Crystal record: ZrTiSi2 (Pmn21)

The starting structure is that of TiSi (Pnma), with half of the Ti replaced by Zr in one ordered arrangement.

How was it computed?
Structure relaxed by PBEsol in the program Quantum ESPRESSO. Relaxed separately: the machine-learned potential SevenNet-l3i5.

Computing times, on virtual CPUs of a shared server
Method | k-points | One run
PBEsol (Quantum ESPRESSO) | 10×6×7 | 3.1 min on 8 CPUs
SevenNet-l3i5 | n/a | under 1 s on 1 CPU
One run is the wall time to compute the 8-atom cell from scratch, at fixed geometry with those k-points, plus any analysis of its bands, orbitals and charges, which differs between methods.

The density of states is a broadened average over interpolated bands, and can be 20% or more from the value at the Fermi level itself.

Where are the atoms?
data_ZrTiSi2
_symmetry_space_group_name_H-M 'Pmn21'
_symmetry_Int_Tables_number 31
_cell_length_a 3.698
_cell_length_b 6.696
_cell_length_c 5.137
_cell_angle_alpha 90
_cell_angle_beta 90
_cell_angle_gamma 90
loop_
_atom_site_label
_atom_site_fract_x
_atom_site_fract_y
_atom_site_fract_z
Si1 0 0.2225 0.8583
Si2 0 0.6908 0.6418
Ti1 0 0.5742 0.1269
Zr1 0 0.0752 0.373

What is known of its stability?
At 0 K, PBEsol in the program VASP finds no imaginary vibration at the zone centre.

What does the calculation predict?
Property | PBEsol | SevenNet-l3i5
Formation energy (eV/atom) | −0.925 | −0.840
Volume per atom (Å³) | 15.90 | 16.47
Bulk modulus (GPa) | n/a | 143
Density of states at E_F (states/eV per atom) | 0.29 | n/a
Highest phonon at Γ (cm⁻¹) | n/a | 412

It has no band gap in PBEsol, and the states at the Fermi level are mainly Ti d and Zr d.